KCo2Hg9 (P6/mmm)

The starting structure is that of KNi2In9 (P6/mmm), with Ni replaced by Co and In replaced by Hg.

How was it computed?
Structure relaxed by PBE in the program VASP. Relaxed separately: the machine-learned potential PET-OMat-S.

Computing times, on virtual CPUs of a shared server
Method | k-points | One run
PBE (VASP) | 4×4×7 | 2.9 min on 6 CPUs
PET-OMat-S | n/a | under 1 s on 1 CPU
One run is the wall time to compute the 12-atom cell from scratch, at fixed geometry with those k-points, plus any analysis of its bands, orbitals and charges, which differs between methods.

The density of states is a broadened average over interpolated bands, and can be 20% or more from the value at the Fermi level itself. The spins were started parallel, and another order may lie lower. The k-mesh alone can make changes of about 3% in the density of states, so its trend here is hardly resolved.

Where are the atoms?
data_KCo2Hg9
_symmetry_space_group_name_H-M 'P6/mmm'
_symmetry_Int_Tables_number 191
_cell_length_a 9.09
_cell_length_b 9.09
_cell_length_c 4.222
_cell_angle_alpha 90
_cell_angle_beta 90
_cell_angle_gamma 120
loop_
_atom_site_label
_atom_site_fract_x
_atom_site_fract_y
_atom_site_fract_z
K1 0 0 0
Co1 0.3333 0.6667 0
Hg1 0.2054 0.4109 0.5
Hg2 0 0.5 0

What does the calculation predict?
Property | Method and value
Formation energy (eV/atom) | PBE gives 0.153, PET-OMat-S gives 0.136
Spin moment per atom (μB) | PBE gives 0.20
Volume per atom (Å³) | PBE gives 25.18, PET-OMat-S gives 25.05
Bulk modulus (GPa) | PET-OMat-S gives 32
Density of states within 0.4 eV of E_F (states/eV per atom) | PBE gives 0.73
Highest phonon at Γ (cm⁻¹) | PBE gives 192, PET-OMat-S gives 198

It has no band gap in PBE.

What is known of its stability?
At 0 K, PBE finds a vibration that is very soft or unstable. In PBE it is unstable against its elements.